Pb3P2Se6 (P-3)

Pb3P2Se6 was derived from Sn3As2Se6 (P-3) by replacing As by P, then replacing Sn by Pb.

r2SCAN: meta-GGA DFT (VASP), gave the structure
HSE06: hybrid DFT (VASP), at the r2SCAN geometry
PBEsol: plane-wave DFT (VASP), relaxed for itself

Computing times, on virtual CPUs of a shared Intel Xeon server
Method | k-points | One run
r2SCAN (VASP) | 4×4×4 | not given
PBEsol (VASP) | 4×4×4 | not given
MS2 (GPAW) | 4×4×4 | 2.8 min on 4 CPUs
TM (VASP) | 4×4×4 | not given
HSE06 (VASP) | 2×2×2 | not given
PBE0 (PySCF) | 2×2×2 | not given
One run is the wall time to compute the 11-atom cell from scratch, at fixed geometry with those k-points, plus any analysis of its bands, orbitals and charges, which differs between methods.

Spin-orbit coupling is left out of the properties listed below, though the crystal holds Pb. The formation energy's elemental references include orthorhombic P.

{"space_group": "P-3 (No. 147)", "abc_angstrom": [7.368, 7.368, 6.757], "angles": [90, 90, 120], "sites": [["P", "2d", 0.3333, 0.6667, 0.1174], ["Se", "6g", 0.2704, 0.3679, 0.2748], ["Pb", "1a", 0, 0, 0], ["Pb", "2d", 0.6667, 0.3333, 0.343]]}

At 0 K, PBEsol finds no imaginary vibration at the zone centre.

Property | Method and value
Band gap (eV) | r2SCAN gives 0.99, HSE06 gives 1.28, PBEsol gives 0.55
Formation energy (eV/atom) | r2SCAN gives −0.380, PBEsol gives −0.272
Volume per atom (Å³) | r2SCAN gives 28.88, PBEsol gives 27.80
Bulk modulus (GPa) | r2SCAN gives 37, PBEsol gives 37
Harmonic-mean electron mass (m_e) | r2SCAN gives 0.395, PBEsol gives 0.382
Harmonic-mean hole mass (m_e) | r2SCAN gives 0.32, PBEsol gives 0.28

In r2SCAN the gap is indirect; the valence edge is mainly Se p and Pb s. PBE0 typically makes a semiconductor's gap 0.5 eV too wide. The hybrid PBE0 in the program PySCF disagrees on the band gap, giving 1.94 eV.